Relaxed structures from a DFT study of B on Zr's site in ZrO2 (P21/c)

They can include metastable forms and reference structures, such as a clean host or a free molecule. Learned potentials proposed many of the starting structures, and made any amorphous part.

A periodic cell (BO48Zr23, charge +3, net moment 2 μB), relaxed in HSE06:
72
Lattice="6.0144 -5.2253 -5.2696 6.0144 5.2253 -5.2696 3.4302 0 10.5104" pbc="T T T"
O 8.531 0.86 -7.093
Zr 10.267 -0.129 -6.855
Zr 7.362 2.379 -6.38
O 9.011 -1.816 -5.936
O 11.438 -1.194 -5.251
O 10.863 1.325 -5.274
O 6.266 -1.269 -5.166
O 6.439 3.88 -4.909
O 8.101 1.694 -4.472
Zr 10.03 -2.256 -4.209
Zr 9.771 2.771 -4.157
O 7.905 -3.564 -3.77
Zr 6.905 0.196 -3.751
Zr 12.129 0.276 -3.758
B 7 4.063 -3.654
O 8.657 -0.942 -3.427
O 10.54 1.349 -2.723
O 5.352 1.365 -2.743
O 7.796 -3.793 -2.608
O 11.051 -1.296 -2.565
O 6.062 3.872 -2.627
O 5.262 -3.782 -2.527
O 5.806 -1.269 -2.544
O 12.95 1.053 -1.99
O 7.731 0.929 -1.876
O 2.487 0.927 -1.804
Zr 4.162 -0.176 -1.557
Zr 9.407 -0.213 -1.563
Zr 14.58 -0.113 -1.538
Zr 6.542 2.342 -1.103
Zr 6.265 -2.648 -1.026
O 8.141 -1.699 -0.855
O 3.066 -1.743 -0.773
O 8.181 3.61 -0.758
O 4.925 1.309 -0.12
O 10.105 1.266 -0.121
O 10.513 -1.295 0.067
O 5.337 -1.244 0.134
O 7.355 -3.698 0.447
O 12.487 1.621 0.726
O 7.273 1.711 0.766
Zr 8.918 -2.394 0.986
Zr 8.958 2.855 1.143
Zr 11.202 0.217 1.492
Zr 6.057 0.255 1.516
O 7.679 -0.987 1.832
O 2.31 -0.974 1.887
O 12.939 -0.959 1.921
O 7.773 4.328 1.871
O 9.651 -3.857 2.381
O 4.458 1.374 2.464
O 9.668 1.353 2.478
O 4.836 -1.322 2.742
O 10.05 -1.307 2.672
O 10.088 3.917 2.815
O 6.825 0.947 3.365
Zr 8.491 -0.216 3.721
Zr 3.481 -0.289 3.8
Zr 10.687 -2.734 3.984
Zr 5.655 2.427 4.129
Zr 5.654 -2.852 4.18
O 7.291 -1.64 4.521
O 7.41 3.588 4.511
O 9.256 -3.809 5.004
O 4.084 1.245 5.048
O 9.198 1.27 5.111
O 4.521 -1.279 5.393
O 6.38 1.713 6.008
Zr 8.159 -2.443 6.347
Zr 8.06 2.791 6.343
Zr 5.213 0.209 6.781
O 6.884 -0.921 7.117

A periodic cell (BO48Zr23, net moment 1 μB), relaxed in HSE06:
72
Lattice="6.0144 -5.2253 -5.2696 6.0144 5.2253 -5.2696 3.4302 0 10.5104" pbc="T T T"
O 8.651 0.957 -7.147
Zr 10.315 -0.345 -6.816
Zr 7.453 2.382 -6.418
O 9.026 -1.742 -5.981
O 10.927 1.289 -5.494
O 6.211 -1.163 -5.168
O 11.364 -1.293 -5.11
O 6.175 4.555 -4.871
O 7.816 -3.784 -4.497
O 8.145 1.764 -4.42
Zr 9.959 2.7 -4.265
Zr 9.847 -2.426 -4.154
Zr 4.755 2.9 -4.145
B 6.863 -4.859 -3.939
Zr 6.952 0.202 -3.756
Zr 12.197 0.222 -3.82
O 8.623 -0.99 -3.422
O 5.827 -4.131 -3.055
O 5.39 1.206 -2.808
O 10.509 1.256 -2.828
O 5.794 -1.491 -2.556
O 11.001 -1.399 -2.544
O 5.665 3.633 -2.386
O 2.588 0.912 -1.891
O 7.679 0.75 -1.807
O 12.773 0.827 -1.849
Zr 4.27 -0.261 -1.583
Zr 9.462 -0.254 -1.564
Zr 14.575 -0.126 -1.505
Zr 6.571 -2.863 -1.118
Zr 6.529 2.296 -1.106
O 7.544 -4.591 -0.944
O 8.287 3.322 -0.913
O 8.299 -1.844 -0.844
O 3.037 -1.648 -0.675
O 10.105 1.264 -0.168
O 4.903 1.235 -0.117
O 5.443 -1.285 0.043
O 10.566 -1.252 0.098
O 12.446 1.688 0.717
O 7.212 1.751 0.835
O 7.082 -3.211 1.059
Zr 8.955 -2.385 1.113
Zr 8.974 2.811 1.081
Zr 6.018 0.202 1.519
Zr 11.242 0.227 1.478
O 7.81 -0.78 1.79
O 7.856 4.379 1.768
O 12.885 -0.951 1.868
O 1.995 -0.335 1.939
O 9.709 -3.912 2.393
O 4.383 1.303 2.511
O 9.7 1.333 2.454
O 4.723 -1.367 2.617
O 10.08 -1.349 2.728
O 10.118 3.87 2.829
O 6.786 0.912 3.389
Zr 8.523 -0.174 3.702
Zr 3.243 -0.135 3.837
Zr 10.77 -2.877 4.069
Zr 5.62 -2.831 4.104
Zr 5.681 2.41 4.178
O 7.237 -1.608 4.428
O 7.449 3.52 4.475
O 8.988 -3.594 4.747
O 4.134 1.295 5.134
O 9.292 1.411 5.076
O 4.489 -1.258 5.379
O 6.483 1.714 6.032
Zr 8.185 -2.458 6.273
Zr 5.272 0.212 6.748
O 6.898 -0.995 7.112

A periodic cell (BO48Zr23, charge +1), relaxed in DD-RSH-CAM:
72
Lattice="6.0144 -5.2253 -5.2696 6.0144 5.2253 -5.2696 3.4302 0 10.5104" pbc="T T T"
O 8.513 0.811 -7.119
Zr 10.317 -0.233 -6.876
Zr 7.403 -2.843 -6.371
Zr 7.434 2.27 -6.448
O 9.03 -1.746 -6.009
O 10.914 1.287 -5.34
O 11.384 -1.25 -5.165
O 6.202 -1.334 -5.119
O 6.061 5.12 -5.099
O 8.072 1.794 -4.462
O 8.188 -3.623 -4.428
Zr 9.893 -2.343 -4.171
Zr 9.799 2.835 -4.188
Zr 6.904 0.196 -3.755
Zr 12.028 0.245 -3.788
O 8.634 -0.909 -3.442
O 5.322 1.226 -2.796
O 10.486 1.356 -2.782
O 5.16 -3.787 -2.587
O 5.815 -1.328 -2.506
O 10.971 -1.325 -2.515
O 5.631 3.686 -2.478
O 7.804 -4.229 -2.161
O 12.824 0.962 -1.961
O 2.547 0.908 -1.861
O 7.676 0.895 -1.898
Zr 14.466 -0.192 -1.67
Zr 9.361 -0.239 -1.557
Zr 4.237 -0.235 -1.519
Zr 6.428 -2.844 -1.158
Zr 6.472 2.357 -1.153
O 3.039 -1.749 -0.789
O 8.166 -1.712 -0.802
O 8.185 3.522 -0.839
O 10.061 1.234 -0.166
O 4.939 1.266 -0.145
O 5.367 -1.297 0.125
O 10.507 -1.32 0.104
O 7.322 -3.653 0.605
O 7.264 1.657 0.749
O 12.383 1.645 0.759
Zr 8.934 -2.428 1.047
Zr 8.93 2.779 1.102
Zr 6.067 0.213 1.515
Zr 11.164 0.165 1.481
O 2.707 -0.591 1.75
B 2.093 0.644 1.809
O 7.708 4.255 1.803
O 7.724 -0.992 1.865
O 12.822 -0.978 1.856
O 9.651 -3.933 2.447
O 9.64 1.274 2.448
O 4.564 1.381 2.491
O 10.065 -1.407 2.761
O 4.874 -1.348 2.786
O 10.052 3.817 2.817
O 6.847 0.884 3.401
Zr 8.514 -0.286 3.738
Zr 3.425 -0.258 3.806
Zr 5.666 2.38 4.131
Zr 5.609 -2.854 4.169
O 7.296 -1.726 4.511
O 7.446 3.468 4.517
O 9.13 -3.97 5.064
O 4.111 1.234 5.096
O 9.263 1.305 5.103
O 4.48 -1.311 5.432
O 6.376 1.671 6.053
Zr 8.065 -2.441 6.441
Zr 7.992 2.783 6.428
Zr 5.187 0.172 6.809
O 6.859 -0.97 7.147

A periodic cell (BO48Zr23, net moment 1 μB), relaxed in DD-RSH-CAM:
72
Lattice="6.0144 -5.2253 -5.2696 6.0144 5.2253 -5.2696 3.4302 0 10.5104" pbc="T T T"
O 8.655 0.945 -7.163
Zr 10.29 -0.367 -6.797
Zr 7.466 2.371 -6.435
O 9.013 -1.739 -5.968
O 10.954 1.279 -5.51
O 6.187 -1.139 -5.156
O 11.338 -1.292 -5.084
O 6.153 4.601 -4.865
O 7.793 -3.763 -4.555
O 8.171 1.732 -4.456
Zr 9.978 2.677 -4.282
Zr 9.824 -2.433 -4.148
Zr 4.752 2.91 -4.137
B 6.869 -4.815 -3.966
Zr 6.96 0.213 -3.76
Zr 12.182 0.211 -3.794
O 8.604 -1.014 -3.397
O 5.859 -4.102 -3.098
O 5.412 1.204 -2.812
O 10.521 1.24 -2.84
O 5.782 -1.484 -2.545
O 10.971 -1.419 -2.519
O 5.648 3.634 -2.366
O 2.599 0.912 -1.908
O 7.701 0.787 -1.839
O 12.773 0.826 -1.85
Zr 4.27 -0.268 -1.585
Zr 9.455 -0.258 -1.556
Zr 14.579 -0.12 -1.495
Zr 6.581 -2.85 -1.12
Zr 6.532 2.289 -1.1
O 7.62 -4.511 -1.038
O 8.255 3.356 -0.875
O 8.273 -1.789 -0.797
O 3.047 -1.66 -0.68
O 10.114 1.269 -0.182
O 4.915 1.232 -0.122
O 5.436 -1.287 0.057
O 10.555 -1.254 0.119
O 12.448 1.68 0.712
O 7.234 1.714 0.813
O 7.094 -3.259 1.038
Zr 8.948 -2.381 1.127
Zr 8.968 2.813 1.086
Zr 6.017 0.204 1.517
Zr 11.244 0.223 1.474
O 7.778 -0.819 1.832
O 7.833 4.355 1.795
O 12.878 -0.962 1.886
O 1.972 -0.355 1.928
O 9.726 -3.921 2.384
O 9.711 1.324 2.44
O 4.381 1.276 2.486
O 4.713 -1.39 2.62
O 10.052 -1.349 2.739
O 10.102 3.862 2.847
O 6.796 0.936 3.371
Zr 8.514 -0.181 3.711
Zr 3.282 -0.144 3.842
Zr 10.772 -2.892 4.069
Zr 5.632 -2.844 4.115
Zr 5.695 2.414 4.188
O 7.218 -1.59 4.457
O 7.437 3.545 4.507
O 8.978 -3.574 4.723
O 4.167 1.295 5.126
O 9.307 1.444 5.071
O 4.468 -1.257 5.39
O 6.505 1.704 6.025
Zr 8.194 -2.458 6.27
Zr 5.287 0.215 6.747
O 6.894 -1.009 7.127

A periodic cell (BO48Zr23, charge -1), relaxed in DD-RSH-CAM:
72
Lattice="6.0144 -5.2253 -5.2696 6.0144 5.2253 -5.2696 3.4302 0 10.5104" pbc="T T T"
O 8.465 0.852 -7.089
Zr 10.231 -0.214 -6.837
Zr 7.3 -2.881 -6.367
Zr 7.297 2.421 -6.359
O 9.006 -1.737 -5.98
O 10.909 1.296 -5.318
O 6.113 3.802 -5.302
O 6.233 -1.323 -5.112
O 11.38 -1.246 -5.121
O 8.178 -3.648 -4.426
O 8.083 1.78 -4.433
Zr 9.868 -2.327 -4.175
Zr 9.801 2.828 -4.202
Zr 6.897 0.2 -3.757
Zr 12.069 0.237 -3.732
O 8.621 -0.909 -3.416
O 5.359 1.276 -2.798
O 10.503 1.355 -2.764
O 5.171 -3.79 -2.58
O 5.843 -1.329 -2.514
O 10.935 -1.316 -2.504
O 5.61 3.736 -2.423
O 7.82 -4.214 -2.147
O 2.546 0.897 -1.859
O 7.688 0.914 -1.872
O 12.866 0.965 -1.935
Zr 4.236 -0.24 -1.556
Zr 9.357 -0.227 -1.529
Zr 14.574 -0.233 -1.525
Zr 6.417 -2.845 -1.152
Zr 6.459 2.379 -1.153
O 3.045 -1.734 -0.783
O 8.156 -1.71 -0.801
O 8.178 3.564 -0.827
O 4.944 1.268 -0.159
O 10.07 1.264 -0.149
O 5.374 -1.292 0.107
O 10.46 -1.286 0.141
O 7.316 -3.649 0.614
O 12.4 1.659 0.748
O 7.264 1.695 0.751
Zr 8.933 -2.415 1.067
Zr 8.947 2.836 1.096
Zr 6.068 0.242 1.501
Zr 11.18 0.215 1.536
O 7.707 -0.974 1.846
O 2.692 -0.599 1.768
B 2.107 0.647 1.83
O 12.845 -0.92 1.853
O 7.737 4.274 1.869
O 9.69 -3.909 2.422
O 9.605 1.347 2.471
O 4.542 1.373 2.471
O 10.105 3.883 2.701
O 4.883 -1.351 2.761
O 10.036 -1.383 2.772
O 6.841 0.922 3.372
Zr 8.506 -0.266 3.749
Zr 3.454 -0.249 3.799
Zr 5.636 -2.864 4.16
Zr 5.651 2.405 4.152
O 7.268 -1.667 4.503
O 7.2 3.631 4.512
O 9.11 -3.845 4.965
O 9.231 1.188 5.112
O 4.09 1.253 5.094
O 4.503 -1.282 5.387
O 6.425 1.685 6.002
Zr 8.144 -2.505 6.367
Zr 8.119 2.889 6.355
Zr 5.251 0.208 6.776
O 6.915 -0.954 7.116

A periodic cell (BO48Zr23, net moment 1 μB), relaxed in DD-RSH-CAM:
72
Lattice="6.0144 -5.2253 -5.2696 6.0144 5.2253 -5.2696 3.4302 0 10.5104" pbc="T T T"
O 8.48 0.856 -7.1
Zr 10.255 -0.215 -6.834
Zr 7.317 -2.861 -6.373
Zr 7.328 2.347 -6.403
O 9.013 -1.729 -5.984
O 10.899 1.299 -5.327
O 6.046 3.855 -5.245
O 6.23 -1.315 -5.12
O 11.381 -1.238 -5.131
O 8.179 -3.634 -4.428
O 8.065 1.785 -4.448
Zr 9.876 -2.327 -4.18
Zr 9.786 2.835 -4.199
Zr 6.899 0.191 -3.759
Zr 12.05 0.249 -3.76
O 8.636 -0.9 -3.423
O 5.34 1.251 -2.787
O 10.492 1.362 -2.768
O 5.176 -3.801 -2.59
O 5.838 -1.334 -2.516
O 10.97 -1.315 -2.5
O 5.612 3.718 -2.419
O 7.822 -4.202 -2.146
O 2.545 0.905 -1.868
O 7.684 0.911 -1.878
O 12.846 0.967 -1.941
Zr 14.547 -0.129 -1.597
Zr 4.225 -0.251 -1.548
Zr 9.365 -0.223 -1.542
Zr 6.418 -2.839 -1.159
Zr 6.471 2.367 -1.137
O 3.004 -1.725 -0.775
O 8.165 -1.702 -0.804
O 8.178 3.554 -0.826
O 4.941 1.264 -0.151
O 10.063 1.261 -0.15
O 5.353 -1.294 0.106
O 10.5 -1.291 0.119
O 7.31 -3.633 0.609
O 12.402 1.642 0.739
O 7.256 1.699 0.764
Zr 8.934 -2.408 1.046
Zr 8.931 2.835 1.105
Zr 6.061 0.229 1.502
Zr 11.169 0.208 1.517
O 7.709 -0.974 1.842
O 2.669 -0.597 1.765
B 2.106 0.663 1.832
O 7.738 4.315 1.833
O 12.823 -0.95 1.865
O 9.675 -3.917 2.407
O 9.616 1.333 2.465
O 4.547 1.381 2.478
O 10.081 3.875 2.736
O 10.038 -1.384 2.756
O 4.868 -1.341 2.763
O 6.837 0.91 3.378
Zr 8.504 -0.274 3.746
Zr 3.438 -0.247 3.803
Zr 5.662 2.387 4.133
Zr 5.616 -2.848 4.168
O 7.262 -1.673 4.505
O 7.409 3.53 4.492
O 9.124 -3.833 4.951
O 9.234 1.207 5.106
O 4.106 1.253 5.078
O 4.493 -1.294 5.4
O 6.398 1.688 6.013
Zr 8.141 -2.505 6.367
Zr 8.046 2.818 6.458
Zr 5.237 0.182 6.783
O 6.899 -0.968 7.122

A periodic cell (BO48Zr23, charge +3, net moment 2 μB), relaxed in DD-RSH-CAM:
72
Lattice="6.0144 -5.2253 -5.2696 6.0144 5.2253 -5.2696 3.4302 0 10.5104" pbc="T T T"
O 8.54 0.873 -7.111
Zr 10.273 -0.104 -6.863
Zr 7.362 2.376 -6.379
O 8.996 -1.823 -5.917
O 10.877 1.341 -5.272
O 6.253 -1.274 -5.161
O 11.424 -1.185 -5.249
O 6.444 3.844 -4.88
O 8.116 1.67 -4.493
Zr 10.034 -2.243 -4.212
Zr 9.764 2.762 -4.16
O 7.908 -3.622 -3.756
Zr 6.91 0.188 -3.755
Zr 12.132 0.28 -3.766
B 6.998 4.036 -3.634
O 8.652 -0.954 -3.413
O 5.366 1.361 -2.754
O 10.549 1.347 -2.731
O 7.817 -3.794 -2.603
O 11.045 -1.29 -2.562
O 6.055 3.868 -2.612
O 5.263 -3.77 -2.521
O 5.795 -1.262 -2.535
O 12.948 1.06 -2.005
O 7.738 0.939 -1.891
O 2.493 0.941 -1.827
Zr 4.154 -0.173 -1.563
Zr 9.406 -0.214 -1.568
Zr 14.565 -0.105 -1.552
Zr 6.55 2.339 -1.105
Zr 6.262 -2.628 -1.021
O 3.054 -1.726 -0.755
O 8.128 -1.676 -0.834
O 8.18 3.61 -0.741
O 4.939 1.314 -0.131
O 10.121 1.263 -0.13
O 10.505 -1.296 0.07
O 5.324 -1.24 0.14
O 7.35 -3.681 0.445
O 12.495 1.611 0.711
O 7.281 1.702 0.753
Zr 8.913 -2.386 0.987
Zr 8.951 2.857 1.149
Zr 11.205 0.219 1.494
Zr 6.058 0.262 1.517
O 7.674 -0.986 1.844
O 2.297 -1.012 1.913
O 12.942 -0.965 1.937
O 7.765 4.328 1.874
O 9.663 -3.851 2.365
O 4.472 1.38 2.451
O 9.682 1.359 2.468
O 4.825 -1.327 2.746
O 10.039 -1.298 2.676
O 10.073 3.923 2.826
O 6.834 0.956 3.352
Zr 8.485 -0.214 3.723
Zr 3.487 -0.307 3.813
Zr 10.684 -2.725 3.972
Zr 5.659 2.426 4.125
Zr 5.661 -2.857 4.178
O 7.283 -1.633 4.53
O 7.413 3.597 4.524
O 9.257 -3.805 4.979
O 4.092 1.242 5.03
O 9.208 1.266 5.104
O 4.511 -1.287 5.401
O 6.387 1.705 5.991
Zr 8.154 -2.44 6.345
Zr 8.056 2.787 6.345
Zr 5.215 0.216 6.774
O 6.875 -0.929 7.128

A periodic cell (BO48Zr23, charge +2, net moment 1 μB), relaxed in HSE06:
72
Lattice="6.0144 -5.2253 -5.2696 6.0144 5.2253 -5.2696 3.4302 0 10.5104" pbc="T T T"
O 8.501 0.847 -7.088
Zr 10.262 -0.108 -6.847
Zr 7.373 2.401 -6.373
O 8.998 -1.833 -5.92
O 10.933 1.3 -5.311
O 6.268 -1.235 -5.187
O 11.42 -1.215 -5.235
O 6.47 3.975 -4.906
O 8.16 1.644 -4.527
Zr 10.013 -2.274 -4.193
Zr 9.812 2.775 -4.178
Zr 6.93 0.214 -3.765
Zr 12.142 0.277 -3.765
B 7.038 4.328 -3.631
O 7.218 -4.398 -3.483
O 8.64 -0.98 -3.417
O 5.38 1.401 -2.756
O 10.549 1.353 -2.75
O 5.833 -1.254 -2.552
O 11.053 -1.297 -2.56
O 6.074 3.954 -2.611
O 5.116 -3.722 -2.549
O 7.726 -4.138 -2.311
O 12.929 1.034 -1.963
O 7.751 0.95 -1.894
O 2.496 0.926 -1.804
Zr 4.192 -0.177 -1.564
Zr 9.42 -0.205 -1.569
Zr 14.595 -0.102 -1.55
Zr 6.35 -2.696 -1.104
Zr 6.558 2.379 -1.123
O 3.073 -1.722 -0.781
O 8.165 -1.666 -0.839
O 8.178 3.631 -0.737
O 4.936 1.302 -0.147
O 10.097 1.289 -0.141
O 5.376 -1.267 0.106
O 10.542 -1.263 0.065
O 7.356 -3.631 0.523
O 12.461 1.667 0.731
O 7.273 1.726 0.751
Zr 8.941 -2.37 0.987
Zr 8.971 2.876 1.124
Zr 6.061 0.25 1.488
Zr 11.209 0.241 1.487
O 7.709 -0.946 1.826
O 2.396 -1.144 1.929
O 12.943 -0.938 1.916
O 7.782 4.34 1.869
O 9.667 -3.852 2.363
O 4.439 1.361 2.423
O 9.665 1.363 2.471
O 4.871 -1.305 2.728
O 10.058 -1.3 2.664
O 10.106 3.927 2.797
O 6.824 0.962 3.352
Zr 3.436 -0.255 3.729
Zr 8.503 -0.187 3.709
Zr 10.69 -2.73 3.977
Zr 5.679 2.435 4.138
Zr 5.652 -2.818 4.169
O 7.292 -1.618 4.494
O 7.441 3.6 4.511
O 9.221 -3.766 4.951
O 4.102 1.274 5.028
O 9.211 1.316 5.11
O 4.522 -1.261 5.382
O 6.409 1.75 6.016
Zr 8.163 -2.418 6.338
Zr 8.12 2.848 6.35
Zr 5.232 0.232 6.753
O 6.913 -0.885 7.094

A periodic cell (BO48Zr23, charge +2, net moment 1 μB), relaxed in DD-RSH-CAM:
72
Lattice="6.0144 -5.2253 -5.2696 6.0144 5.2253 -5.2696 3.4302 0 10.5104" pbc="T T T"
O 8.513 0.866 -7.108
Zr 10.261 -0.096 -6.85
Zr 7.378 2.403 -6.371
O 8.989 -1.831 -5.904
O 10.938 1.31 -5.317
O 6.254 -1.233 -5.184
O 11.409 -1.203 -5.224
O 6.469 3.952 -4.867
O 8.169 1.626 -4.544
Zr 10.019 -2.265 -4.195
Zr 9.808 2.771 -4.187
Zr 6.933 0.209 -3.768
Zr 12.14 0.287 -3.768
B 7.036 4.304 -3.604
O 7.181 -4.476 -3.439
O 8.642 -0.982 -3.408
O 5.392 1.393 -2.773
O 10.557 1.356 -2.755
O 5.115 -3.714 -2.55
O 5.826 -1.254 -2.554
O 11.044 -1.293 -2.553
O 6.064 3.932 -2.585
O 7.71 -4.179 -2.29
O 12.927 1.042 -1.973
O 7.754 0.949 -1.903
O 2.507 0.941 -1.829
Zr 4.19 -0.178 -1.576
Zr 9.42 -0.206 -1.571
Zr 14.582 -0.093 -1.557
Zr 6.346 -2.686 -1.103
Zr 6.569 2.369 -1.124
O 3.065 -1.704 -0.766
O 8.162 -1.663 -0.833
O 8.187 3.621 -0.727
O 4.953 1.304 -0.159
O 10.116 1.283 -0.148
O 5.371 -1.259 0.104
O 10.532 -1.265 0.07
O 7.348 -3.613 0.529
O 7.281 1.723 0.744
O 12.47 1.663 0.713
Zr 8.935 -2.363 0.986
Zr 8.966 2.881 1.127
Zr 11.216 0.246 1.487
Zr 6.067 0.256 1.487
O 7.71 -0.941 1.832
O 2.383 -1.179 1.947
O 12.947 -0.945 1.929
O 7.78 4.347 1.872
O 9.681 -3.843 2.35
O 4.465 1.371 2.41
O 9.682 1.373 2.46
O 4.858 -1.299 2.729
O 10.054 -1.29 2.668
O 10.089 3.934 2.813
O 6.833 0.973 3.341
Zr 3.432 -0.264 3.731
Zr 8.501 -0.182 3.703
Zr 10.693 -2.724 3.967
Zr 5.68 2.435 4.137
Zr 5.653 -2.818 4.168
O 7.289 -1.608 4.501
O 7.444 3.612 4.52
O 9.23 -3.755 4.935
O 4.11 1.272 5.01
O 9.224 1.317 5.096
O 4.515 -1.264 5.39
O 6.416 1.738 5.996
Zr 8.155 -2.414 6.333
Zr 8.119 2.846 6.346
Zr 5.233 0.238 6.748
O 6.9 -0.892 7.103
